Relaxed structures: W2B

One point defect at a time was put into strained W2B: W vacancy; O interstitial. The perfect cell has 24 atoms. Its lattice was held, and the atoms relaxed.

W2B (I4/mcm), under -2% of biaxial strain in the (001) plane, relaxed in PBE:
{"group": "I4/mcm", "cell": {"a": 5.47, "c": 4.881}, "sites": [["B", "4a", 0, 0, 0.25], ["W", "8h", 0.1706, 0.3294, 0.5]]}

A neutral W vacancy in W2B (I4/mcm), under -2% of biaxial strain in the (001) plane, 24-atom cell, relaxed in PBE:
{"group": "Imm2", "cell": {"a": 7.736, "b": 9.762, "c": 7.736}, "sites": [["B", "8e", 0.2457, 0.1162, 0.7524], ["B", "8e", 0.2494, 0.3733, 0.75], ["W", "2a", 0, 0, 0.1573], ["W", "2b", 0, 0.5, 0.1724], ["W", "2b", 0, 0.5, 0.8268], ["W", "4c", 0.1689, 0, 0.4993], ["W", "4c", 0.1697, 0.5, 0.5029], ["W", "4d", 0, 0.2408, 0.6756], ["W", "4d", 0, 0.2493, 0.3276], ["W", "8e", 0.1704, 0.2477, 0.9985]]}

A neutral O interstitial in W2B (I4/mcm), under -2% of biaxial strain in the (001) plane, 24-atom cell, relaxed in PBE:
{"group": "I-4m2", "cell": {"a": 7.736, "c": 9.762}, "sites": [["B", "8g", 0.2495, 0.2495, 0.5], ["B", "8h", 0.2479, 0.2521, 0.75], ["O", "2c", 0, 0.5, 0.25], ["W", "8i", 0, 0.1662, 0.3766], ["W", "8i", 0, 0.1696, 0.8712], ["W", "8i", 0, 0.3134, 0.1179], ["W", "8i", 0, 0.3301, 0.6244]]}
